Al2Ga6TeS5Se2 (Cm)

This crystal was built from InGa3Te3Se (P3m1; itself made from GaTe by substitution) by replacing In by Al, then replacing 83.3% of the Te by S in an ordered pattern.

We optimised the atoms and lattice with plane-wave rev-vdW-DF2 in VASP, keeping the symmetry. We then ran G0W0@PBEsol (VASP) on the result.

Computing times, on virtual CPUs of a shared Intel Xeon server
Method | k-points | One run
rev-vdW-DF2 (VASP) | 6×6×6 | 4.5 min on 16 CPUs
r2SCAN+D3(BJ) (VASP) | 6×6×6 | 9.1 min on 8 CPUs
G0W0@PBEsol (VASP) | 3×3×3 | 20 min on 16 CPUs
One run is the wall time to compute the 16-atom cell from scratch, at fixed geometry with those k-points, plus any analysis of its bands, orbitals and charges, which differs between methods.

The G0W0@PBEsol gap is rough, as its basis and k-mesh aren't fully converged. Spin-orbit coupling is left out of the properties listed below, though the crystal holds Te. The formation energy's elemental references include the S8 molecule.

The crystal is monoclinic (Cm). Its primitive cell in POSCAR format:
Al2Ga6TeS5Se2
1.0
3.7133 -0.003 0.0006
0.0051 6.401 0.0018
1.8567 3.2062 16.0355
Ga Se Al S Te
6 2 2 5 1
Direct
0.0901 0.4129 0.8198
0.5894 0.9274 0.8213
0.9136 0.9138 0.1728
0.4134 0.4167 0.1733
0.1663 0.4981 0.6674
0.6659 0.9997 0.6682
0.2984 0.634 0.4032
0.7989 0.1337 0.4023
0.8355 0.8359 0.329
0.3354 0.3378 0.3293
0.4472 0.7834 0.1056
0.9463 0.2813 0.1075
0.1993 0.1976 0.6015
0.6988 0.6987 0.6024
0.0573 0.0558 0.8853
0.5444 0.5397 0.9112

Band gap (eV): rev-vdW-DF2 gives 1.09, G0W0@PBEsol gives 1.79
Formation energy (eV/atom): rev-vdW-DF2 gives −0.667
Volume per atom (Å³): rev-vdW-DF2 gives 23.82

In rev-vdW-DF2 the gap is direct in this ordered cell; the valence edge is mainly Te p. The machine-learned potential PET-OMAD-S+D3(BJ) disagrees on the volume per atom, giving 22.07 Å³.

At 0 K, the machine-learned potential PET-OMAD-S+D3(BJ) finds no imaginary vibration in a supercell of 64 atoms. Its rev-vdW-DF2 energy of mixing from AlGa3Te3Se and AlGa3S3Se in the P3m1 structure is +15 meV/atom.